Computed properties of Ta2CuNiAl8 (P4/mmm)

This crystal was derived from MoCuAl4 (I422; itself made from Al2Cu by substitution) by replacing 50% of the Cu by Ni in an ordered pattern, then replacing Mo by Ta.

Method
PBEsol: plane-wave DFT (VASP), gave the structure
SevenNet-l3i5: machine-learned potential, relaxed for itself
r2SCAN: meta-GGA DFT (our DFT code), relaxed for itself

Computing times, on virtual CPUs of a shared Intel Xeon (Granite Rapids) server
Method | k-points | One run
PBEsol (VASP) | 5×5×6 | not given
r2SCAN (our DFT code) | 5×5×6 | 50 s on 1 CPU
SevenNet-l3i5 | n/a | under 1 s on 1 CPU
One run is the wall time to compute the 12-atom cell from scratch, at fixed geometry with those k-points, plus any analysis of its bands, orbitals and charges, which differs between methods.

The density of states is a broadened average over interpolated bands, and can be 20% or more from the value at the Fermi level itself. The properties listed below are for a state with no moment on Ni.

Structure
data_Ta2CuNiAl8
_symmetry_space_group_name_H-M 'P4/mmm'
_symmetry_Int_Tables_number 123
_cell_length_a 6.343
_cell_length_b 6.343
_cell_length_c 5.495
_cell_angle_alpha 90
_cell_angle_beta 90
_cell_angle_gamma 90
loop_
_atom_site_label
_atom_site_fract_x
_atom_site_fract_y
_atom_site_fract_z
Al1 0.2488 0.2488 0.2526
Ni1 0 0 0.5
Cu1 0.5 0.5 0
Ta1 0 0 0
Ta2 0.5 0.5 0.5

Properties
Formation energy (eV/atom): PBEsol gives −0.041, SevenNet-l3i5 gives −0.142, r2SCAN gives −0.076
Volume per atom (Å³): PBEsol gives 18.42, SevenNet-l3i5 gives 18.39, r2SCAN gives 18.59
Bulk modulus (GPa): SevenNet-l3i5 gives 119
Density of states within 0.4 eV of E_F (states/eV per atom): PBEsol gives 0.49, r2SCAN gives 0.44

It has no band gap in PBEsol, and the states at the Fermi level are mainly Ta d and Ni d. The force field EAM disagrees on the volume per atom, giving 20.73 Å³.

Stability
At 0 K, SevenNet-l3i5 finds no imaginary vibration at the zone centre.